Crystal record: Li3LuSc2Te6 (P-31m)

This crystal was modelled from LiLuTe2 (P-3m1) by replacing 66.7% of the Lu by Sc in an ordered pattern.

r2SCAN: meta-GGA DFT (our DFT code), gave the structure
HSE06: hybrid DFT (VASP), at the r2SCAN geometry
PBEsol: plane-wave DFT (our DFT code), relaxed for itself
MACE-MPA-0: machine-learned potential, relaxed for itself

Computing times, on virtual CPUs of a shared AMD EPYC server
Method | k-points | One run
r2SCAN (our DFT code) | 4×4×4 | 50 s on 1 CPU
PBEsol (our DFT code) | 4×4×4 | 26 s on 1 CPU
rMS-RPBEl (VASP) | 4×4×4 | not given
HSE06 (VASP) | 2×2×2 | not given
MACE-MPA-0 | n/a | under 1 s on 1 CPU
One run is the wall time to compute the 12-atom cell from scratch, at fixed geometry with those k-points, plus any analysis of its bands, orbitals and charges, which differs between methods.

Spin-orbit coupling is left out of the properties listed below, though the crystal holds Te.

data_Li3LuSc2Te6
_symmetry_space_group_name_H-M 'P-31m'
_symmetry_Int_Tables_number 162
_cell_length_a 7.243
_cell_length_b 7.243
_cell_length_c 7.028
_cell_angle_alpha 90
_cell_angle_beta 90
_cell_angle_gamma 120
loop_
_atom_site_label
_atom_site_fract_x
_atom_site_fract_y
_atom_site_fract_z
Li1 0.3333 0.6667 0
Li2 0 0 0
Te1 0 0.3394 0.2546
Sc1 0.3333 0.6667 0.5
Lu1 0 0 0.5

Property | Method and value
Band gap (eV) | r2SCAN gives 0.95, HSE06 gives 1.37, PBEsol gives 0.45
Formation energy (eV/atom) | r2SCAN gives −1.424, PBEsol gives −1.223, MACE-MPA-0 gives −1.238
Volume per atom (Å³) | r2SCAN gives 26.61, PBEsol gives 25.24, MACE-MPA-0 gives 26.51
Mean static permittivity | r2SCAN gives 20.1
Bulk modulus (GPa) | PBEsol gives 38, MACE-MPA-0 gives 35
Harmonic-mean electron mass (m_e) | r2SCAN gives 0.578, PBEsol gives 0.467
Harmonic-mean hole mass (m_e) | r2SCAN gives 0.30, PBEsol gives 0.26
Long-wavelength refractive index | r2SCAN gives 2.99

In r2SCAN the gap is indirect; the valence edge is mainly Te p; the conduction edge is mainly Sc d.

At 0 K, r2SCAN finds no imaginary vibration at the zone centre.